Relaxed structures: SnGeO2

In SnGeO2, every Sn atom was replaced by Cu or Pb. Each began in the structure of SnGeO2, and the atoms and the lattice relaxed within its symmetry.

SnGeO2 (P4/nmm), unstable to distortion according to a learned potential, relaxed in rVV10:
{"group": "P4/nmm", "origin": 2, "cell": {"a": 3.777, "c": 9.486}, "sites": [["Ge", "2c", 0.25, 0.25, 0.1264], ["O", "4f", 0.25, 0.75, 0.2329], ["Sn", "2c", 0.25, 0.25, 0.6402]]}

CuGeO2 (P4/nmm), unstable to distortion according to a learned potential, relaxed in rVV10:
{"group": "P4/nmm", "origin": 2, "cell": {"a": 3.778, "c": 7.785}, "sites": [["Cu", "2c", 0.25, 0.25, 0.6592], ["Ge", "2c", 0.25, 0.25, 0.1569], ["O", "4f", 0.25, 0.75, 0.288]]}

PbGeO2 (P4/nmm), unstable to distortion according to a learned potential, relaxed in rVV10:
{"group": "P4/nmm", "origin": 2, "cell": {"a": 3.856, "c": 9.738}, "sites": [["Ge", "2c", 0.25, 0.25, 0.122], ["O", "4f", 0.25, 0.75, 0.2226], ["Pb", "2c", 0.25, 0.25, 0.645]]}

CuGeO2 (P4/nmm), held on the lattice of SnGeO2, relaxed in rVV10:
{"group": "P4/nmm", "origin": 2, "cell": {"a": 3.777, "c": 9.485}, "sites": [["Cu", "2c", 0.25, 0.25, 0.7073], ["Ge", "2c", 0.25, 0.25, 0.1426], ["O", "4f", 0.25, 0.75, 0.2509]]}
